Relaxed structures: Pb4SnS5

Films of Pb4SnS5 with (010) faces were cut to different thicknesses. Each has the bulk's composition, and bare surfaces. The in-plane lattice was held at the bulk's, and all atoms relaxed.

The (010) surface of Pb4SnS5 (Immm), 5.8 Å film, relaxed in r2SCAN (VASP):
20
Lattice="21.0153 0 0 0 4.2023 0 0 0 15.9114" pbc="T T F"
Pb 2.122 2.101 6.462
Pb 18.893 2.101 6.462
Pb 6.359 2.101 6.55
Sn 10.508 2.101 6.604
Pb 14.657 2.101 6.55
S 4.219 0 6.7
S 16.796 0 6.7
S 0 0 6.753
S 8.463 0 6.803
S 12.552 0 6.803
S 2.044 2.101 9.109
S 18.971 2.101 9.109
S 6.288 2.101 9.211
S 10.508 2.101 9.158
S 14.727 2.101 9.211
Sn 0 0 9.307
Pb 4.149 0 9.361
Pb 8.385 0 9.45
Pb 12.63 0 9.45
Pb 16.866 0 9.361

The (010) surface of Pb4SnS5 (Immm), 5.8 Å film, relaxed in LDA (VASP):
20
Lattice="20.5817 0 0 0 4.1143 0 0 0 15.9114" pbc="T T F"
Pb 2.079 2.057 6.477
Pb 18.502 2.057 6.477
Pb 6.228 2.057 6.579
Sn 10.291 2.057 6.639
Pb 14.353 2.057 6.579
S 0 0 6.72
S 4.138 0 6.684
S 16.443 0 6.684
S 8.294 0 6.796
S 12.288 0 6.796
S 1.997 2.057 9.116
S 18.585 2.057 9.116
S 6.152 2.057 9.227
S 10.291 2.057 9.192
S 14.429 2.057 9.227
Sn 0 0 9.272
Pb 4.062 0 9.332
Pb 16.519 0 9.332
Pb 8.211 0 9.435
Pb 12.37 0 9.435

The (010) surface of Pb4SnS5 (Immm), 8.7 Å film, relaxed in r2SCAN (VASP):
30
Lattice="21.0153 0 0 0 4.2023 0 0 0 18.8229" pbc="T T F"
S 4.225 0 6.521
S 8.479 0 6.542
S 12.536 0 6.542
S 16.791 0 6.521
Pb 2.104 2.101 6.544
Pb 6.339 2.101 6.54
Pb 14.677 2.101 6.54
Pb 18.912 2.101 6.544
S 0 0 6.598
Sn 10.508 2.101 6.591
Sn 0 0 9.411
Pb 4.176 0 9.411
Pb 8.399 0 9.411
Pb 12.616 0 9.411
Pb 16.839 0 9.411
S 2.045 2.101 9.411
S 6.288 2.101 9.411
S 10.508 2.101 9.411
S 14.728 2.101 9.411
S 18.97 2.101 9.411
S 0 0 12.225
Sn 10.508 2.101 12.232
S 4.225 0 12.301
S 8.479 0 12.281
S 12.536 0 12.281
S 16.791 0 12.301
Pb 2.104 2.101 12.279
Pb 6.339 2.101 12.283
Pb 14.677 2.101 12.283
Pb 18.912 2.101 12.279

The (010) surface of Pb4SnS5 (Immm), 8.7 Å film, relaxed in LDA (VASP):
30
Lattice="20.5817 0 0 0 4.1143 0 0 0 18.8229" pbc="T T F"
S 4.138 0 6.573
S 8.306 0 6.584
S 12.275 0 6.584
S 16.444 0 6.573
Pb 2.062 2.057 6.584
Pb 6.209 2.057 6.588
Sn 10.291 2.057 6.641
Pb 14.373 2.057 6.588
Pb 18.52 2.057 6.584
S 0 0 6.654
Sn 0 0 9.411
Pb 4.083 0 9.411
Pb 8.223 0 9.411
Pb 12.359 0 9.411
Pb 16.499 0 9.411
S 1.997 2.057 9.411
S 6.155 2.057 9.411
S 10.291 2.057 9.411
S 14.427 2.057 9.411
S 18.585 2.057 9.411
S 0 0 12.169
S 8.306 0 12.239
S 12.275 0 12.239
Pb 2.062 2.057 12.239
Pb 6.209 2.057 12.235
Sn 10.291 2.057 12.182
Pb 14.373 2.057 12.235
Pb 18.52 2.057 12.239
S 4.138 0 12.25
S 16.444 0 12.25

The (010) surface of Pb4SnS5 (Immm), 11.6 Å film, relaxed in r2SCAN (VASP):
40
Lattice="21.0153 0 0 0 4.2023 0 0 0 21.7343" pbc="T T F"
Pb 2.151 2.101 6.322
Pb 18.864 2.101 6.322
Pb 6.373 2.101 6.395
Sn 10.508 2.101 6.351
Pb 14.642 2.101 6.395
S 4.22 0 6.486
S 8.458 0 6.55
S 12.557 0 6.55
S 16.795 0 6.486
S 0 0 6.572
S 10.508 2.101 8.919
S 2.056 2.101 9.007
S 18.959 2.101 9.007
Sn 0 0 9.122
S 6.307 2.101 9.1
S 14.708 2.101 9.1
Pb 4.177 0 9.202
Pb 16.839 0 9.202
Pb 8.433 0 9.256
Pb 12.582 0 9.256
Pb 2.075 2.101 12.478
Pb 6.331 2.101 12.532
Pb 14.684 2.101 12.532
Pb 18.941 2.101 12.478
S 4.201 0 12.635
S 16.815 0 12.635
Sn 10.508 2.101 12.613
S 8.452 0 12.727
S 12.564 0 12.727
S 0 0 12.815
S 2.049 2.101 15.185
S 6.288 2.101 15.249
S 10.508 2.101 15.162
S 14.727 2.101 15.249
S 18.966 2.101 15.185
Pb 4.135 0 15.339
Pb 16.88 0 15.339
Sn 0 0 15.384
Pb 8.357 0 15.412
Pb 12.659 0 15.412

The (010) surface of Pb4SnS5 (Immm), 11.6 Å film, relaxed in LDA (VASP):
40
Lattice="20.5817 0 0 0 4.1143 0 0 0 21.7343" pbc="T T F"
Pb 2.099 2.057 6.5
Pb 18.482 2.057 6.5
S 4.139 0 6.58
S 8.292 0 6.65
S 12.29 0 6.65
S 16.443 0 6.58
Pb 6.237 2.057 6.568
Sn 10.291 2.057 6.581
Pb 14.345 2.057 6.568
S 0 0 6.666
Sn 0 0 9.25
S 2.004 2.057 9.209
S 10.291 2.057 9.188
S 18.578 2.057 9.209
Pb 4.09 0 9.318
Pb 16.492 0 9.318
S 6.165 2.057 9.287
S 14.417 2.057 9.287
Pb 8.246 0 9.382
Pb 12.336 0 9.382
S 4.126 0 12.447
S 16.456 0 12.447
Pb 2.045 2.057 12.352
Pb 6.201 2.057 12.417
Pb 14.38 2.057 12.417
Pb 18.537 2.057 12.352
S 0 0 12.546
S 8.287 0 12.525
S 12.295 0 12.525
Sn 10.291 2.057 12.485
S 1.999 2.057 15.085
S 10.291 2.057 15.068
S 18.582 2.057 15.085
Sn 0 0 15.153
Pb 4.054 0 15.167
Pb 8.192 0 15.235
Pb 12.39 0 15.235
Pb 16.528 0 15.167
S 6.152 2.057 15.154
S 14.429 2.057 15.154
